Relaxed structures: HfTi3O8

Biaxial strain was applied to HfTi3O8 in the (001) plane. Positive strain is tensile. Indices refer to the conventional cell of the ordered crystal (Cm). The atoms and the rest of the lattice relaxed, so that the only stress is the imposed one.

HfTi3O8 (Cm), relaxed in PBEsol (VASP):
{"group": "Cm", "cell": {"a": 12.428, "b": 3.798, "c": 6.633, "beta": 107.07}, "sites": [["Hf", "2a", 0.1015, 0, 0.7083], ["O", "2a", 0.0547, 0, 0.3677], ["O", "2a", 0.1304, 0, 0.0202], ["O", "2a", 0.1484, 0.5, 0.7141], ["O", "2a", 0.2361, 0.5, 0.3466], ["O", "2a", 0.267, 0, 0.65], ["O", "2a", 0.3592, 0, 0.2885], ["O", "2a", 0.3678, 0.5, 0.9942], ["O", "2a", 0.4344, 0.5, 0.6187], ["Ti", "2a", 0.1964, 0, 0.2908], ["Ti", "2a", 0.3083, 0.5, 0.7153], ["Ti", "2a", 0.3958, 0.5, 0.2855]]}

HfTi3O8 (Cm), -1.2% biaxial strain in the (001) plane, relaxed in PBEsol (VASP):
{"group": "Cm", "cell": {"a": 12.279, "b": 3.753, "c": 6.684, "beta": 106.77}, "sites": [["Hf", "2a", 0.101, 0, 0.7101], ["O", "2a", 0.0556, 0, 0.3709], ["O", "2a", 0.1276, 0, 0.0188], ["O", "2a", 0.1496, 0.5, 0.7192], ["O", "2a", 0.2348, 0.5, 0.3433], ["O", "2a", 0.2681, 0, 0.6511], ["O", "2a", 0.3592, 0, 0.2857], ["O", "2a", 0.3712, 0.5, 0.9955], ["O", "2a", 0.4334, 0.5, 0.6143], ["Ti", "2a", 0.1939, 0, 0.287], ["Ti", "2a", 0.3101, 0.5, 0.7202], ["Ti", "2a", 0.3954, 0.5, 0.2838]]}

HfTi3O8 (Cm), -2.4% biaxial strain in the (001) plane, relaxed in PBEsol (VASP):
{"group": "Cm", "cell": {"a": 12.13, "b": 3.707, "c": 6.747, "beta": 106.41}, "sites": [["Hf", "2a", 0.1003, 0, 0.7104], ["O", "2a", 0.0566, 0, 0.3746], ["O", "2a", 0.1238, 0, 0.0158], ["O", "2a", 0.1516, 0.5, 0.7275], ["O", "2a", 0.2332, 0.5, 0.3377], ["O", "2a", 0.2696, 0, 0.6536], ["O", "2a", 0.3586, 0, 0.2822], ["O", "2a", 0.3755, 0.5, 0.9981], ["O", "2a", 0.4319, 0.5, 0.6095], ["Ti", "2a", 0.1912, 0, 0.2804], ["Ti", "2a", 0.3126, 0.5, 0.7274], ["Ti", "2a", 0.3952, 0.5, 0.2828]]}

HfTi3O8 (Cm), -3.6% biaxial strain in the (001) plane, relaxed in PBEsol (VASP):
{"group": "Cm", "cell": {"a": 11.981, "b": 3.661, "c": 6.839, "beta": 106.08}, "sites": [["Hf", "2a", 0.3998, 0.5, 0.293], ["O", "2a", 0.0699, 0, 0.3951], ["O", "2a", 0.1193, 0, 0.9956], ["O", "2a", 0.1429, 0.5, 0.7213], ["O", "2a", 0.2273, 0.5, 0.3392], ["O", "2a", 0.2699, 0, 0.6723], ["O", "2a", 0.3451, 0, 0.2603], ["O", "2a", 0.382, 0.5, 0.9915], ["O", "2a", 0.4419, 0.5, 0.6217], ["Ti", "2a", 0.1053, 0, 0.7164], ["Ti", "2a", 0.1833, 0, 0.261], ["Ti", "2a", 0.3132, 0.5, 0.7325]]}

HfTi3O8 (Cm), -3.6% biaxial strain in the (001) plane, other dimensions held, relaxed in PBEsol (VASP):
{"group": "Cm", "cell": {"a": 11.981, "b": 3.661, "c": 6.613, "beta": 106.49}, "sites": [["Hf", "2a", 0.1006, 0, 0.7122], ["O", "2a", 0.0567, 0, 0.3761], ["O", "2a", 0.1161, 0, 0.0175], ["O", "2a", 0.1547, 0.5, 0.7455], ["O", "2a", 0.2328, 0.5, 0.3413], ["O", "2a", 0.269, 0, 0.6483], ["O", "2a", 0.3573, 0, 0.2728], ["O", "2a", 0.3823, 0.5, 0.9952], ["O", "2a", 0.4317, 0.5, 0.6045], ["Ti", "2a", 0.1912, 0, 0.2822], ["Ti", "2a", 0.3125, 0.5, 0.7239], ["Ti", "2a", 0.3952, 0.5, 0.2804]]}
